Relaxed structures: YRuSi

One point defect at a time was put into YRuSi: Si vacancy; Y-on-Ru antisite; Ru interstitial. The perfect cell has 24 atoms. Its lattice was held, and the atoms relaxed.

A neutral Si vacancy in YRuSi (P4/nmm), 24-atom cell, relaxed in r2SCAN:
{"group": "I4mm", "cell": {"a": 8.411, "c": 13.012}, "sites": [["Ru", "8d", 0, 0.2473, 0.9985], ["Ru", "8d", 0, 0.2513, 0.5009], ["Si", "2a", 0, 0, 0.903], ["Si", "4b", 0, 0.5, 0.4095], ["Si", "8c", 0.2494, 0.2494, 0.0909], ["Y", "2a", 0, 0, 0.1577], ["Y", "2a", 0, 0, 0.6577], ["Y", "4b", 0, 0.5, 0.1567], ["Y", "8c", 0.2455, 0.2455, 0.3455]]}

A neutral Si vacancy in YRuSi (P4/nmm), 24-atom cell, relaxed in PBEsol:
{"group": "I4mm", "cell": {"a": 8.332, "c": 12.953}, "sites": [["Ru", "8d", 0, 0.2476, 0.9997], ["Ru", "8d", 0, 0.2489, 0.4992], ["Si", "2a", 0, 0, 0.9025], ["Si", "4b", 0, 0.5, 0.4077], ["Si", "8c", 0.2497, 0.2497, 0.5928], ["Y", "2a", 0, 0, 0.1598], ["Y", "2a", 0, 0, 0.6602], ["Y", "4b", 0, 0.5, 0.1577], ["Y", "8c", 0.2465, 0.2465, 0.3436]]}

A neutral Y-on-Ru antisite in YRuSi (P4/nmm), 24-atom cell, relaxed in r2SCAN:
{"group": "I-4m2", "cell": {"a": 8.411, "c": 13.012}, "sites": [["Ru", "2b", 0, 0, 0.5], ["Ru", "4f", 0, 0.5, 0.5003], ["Ru", "8g", 0.2487, 0.2487, 0], ["Si", "8i", 0, 0.2499, 0.592], ["Si", "8i", 0, 0.2749, 0.1075], ["Y", "2a", 0, 0, 0], ["Y", "8i", 0, 0.2408, 0.336], ["Y", "8i", 0, 0.2646, 0.8356]]}

A neutral Y-on-Ru antisite in YRuSi (P4/nmm), 24-atom cell, relaxed in PBEsol:
{"group": "I-4m2", "cell": {"a": 8.332, "c": 12.953}, "sites": [["Ru", "2b", 0, 0, 0.5], ["Ru", "4f", 0, 0.5, 0.5015], ["Ru", "8g", 0.2485, 0.2485, 0], ["Si", "8i", 0, 0.2493, 0.5938], ["Si", "8i", 0, 0.275, 0.1084], ["Y", "2a", 0, 0, 0], ["Y", "8i", 0, 0.2405, 0.335], ["Y", "8i", 0, 0.2635, 0.8343]]}

A neutral Ru interstitial in YRuSi (P4/nmm), 24-atom cell, relaxed in r2SCAN:
{"group": "I-4m2", "cell": {"a": 8.411, "c": 13.012}, "sites": [["Ru", "2a", 0, 0, 0], ["Ru", "2b", 0, 0, 0.5], ["Ru", "2c", 0, 0.5, 0.25], ["Ru", "4f", 0, 0.5, 0.0084], ["Ru", "8g", 0.2489, 0.2489, 0.5], ["Si", "8i", 0, 0.2535, 0.4031], ["Si", "8i", 0, 0.2587, 0.9101], ["Y", "8i", 0, 0.2248, 0.1586], ["Y", "8i", 0, 0.2532, 0.6559]]}

A neutral Ru interstitial in YRuSi (P4/nmm), 24-atom cell, relaxed in PBEsol:
{"group": "I-4m2", "cell": {"a": 8.332, "c": 12.953}, "sites": [["Ru", "2a", 0, 0, 0], ["Ru", "2b", 0, 0, 0.5], ["Ru", "2c", 0, 0.5, 0.25], ["Ru", "4f", 0, 0.5, 0.0103], ["Ru", "8g", 0.2484, 0.2484, 0.5], ["Si", "8i", 0, 0.2524, 0.4008], ["Si", "8i", 0, 0.2599, 0.9098], ["Y", "8i", 0, 0.2231, 0.1593], ["Y", "8i", 0, 0.2541, 0.6577]]}
